Monoclinic Ca2Sn3PbTe6 from first principles

This crystal was built from CaPb2Te3 (Immm) by replacing 75% of the Pb by Sn in an ordered pattern.

How was it computed?
HSE06: hybrid DFT (our DFT code), gave the structure
r2SCAN: meta-GGA DFT (our DFT code), relaxed for itself
GLLB-SC: DFT with a model potential (GPAW), at the HSE06 geometry

Computing times, on virtual CPUs of a shared AMD EPYC server
Method | k-points | One run
HSE06 (our DFT code) | 4×3×4 | 2 min on 4 CPUs
HSE06 (VASP) | 2×2×2 | not given
r2SCAN (our DFT code) | 4×3×4 | 2.1 min on 1 CPU
GLLB-SC (GPAW) | 4×3×4 | not given
HSEsol (VASP) | 2×2×2 | not given
G0W0@r2SCAN (VASP) | 2×2×2 | not given
evGW@r2SCAN (VASP) | 2×2×2 | not given
One run is the wall time to compute the 12-atom cell from scratch, at fixed geometry with those k-points, plus any analysis of its bands, orbitals and charges, which differs between methods. Semilocal runs correct the energies, forces and stresses of HSE06 (VASP) for a coarse k-mesh, and a single run's time leaves them out.

Spin-orbit coupling is left out of the properties listed below, though the crystal holds Pb and Te.

What does the calculation predict?
Property | HSE06 | r2SCAN | GLLB-SC
Band gap (eV) | 1.09 | 0.92 | 1.31
Formation energy (eV/atom) | −0.808 | −0.835 | n/a
Volume per atom (Å³) | 32.93 | 33.09 | n/a

In HSE06 the gap is direct in this ordered cell; the valence edge is mainly Te p and Sn s; the conduction edge is mainly Sn p and Te s. evGW@r2SCAN tends to overestimate gaps. The self-consistent evGW@r2SCAN in the program VASP gives a band gap of 1.00 eV. Local-orbital LDA in the program CP2K disagrees on the band gap, giving 0.59 eV.

What is known of its stability?
At 0 K, PBEsol in our DFT code finds no imaginary vibration at the zone centre.

Where are the atoms?
data_Ca2Sn3PbTe6
_symmetry_space_group_name_H-M 'C2'
_symmetry_Int_Tables_number 5
_cell_length_a 7.837
_cell_length_b 13.635
_cell_length_c 7.837
_cell_angle_alpha 90
_cell_angle_beta 109.32
_cell_angle_gamma 90
loop_
_atom_site_label
_atom_site_fract_x
_atom_site_fract_y
_atom_site_fract_z
Ca1 0 0.0013 0
Ca2 0 0.4996 0.5
Te1 0.2467 0.4977 0.2471
Te2 0.254 0.1668 0.2482
Te3 0.2467 0.8348 0.2469
Sn1 0 0.8344 0.5
Sn2 0 0.3335 0
Sn3 0 0.6659 0
Pb1 0 0.1665 0.5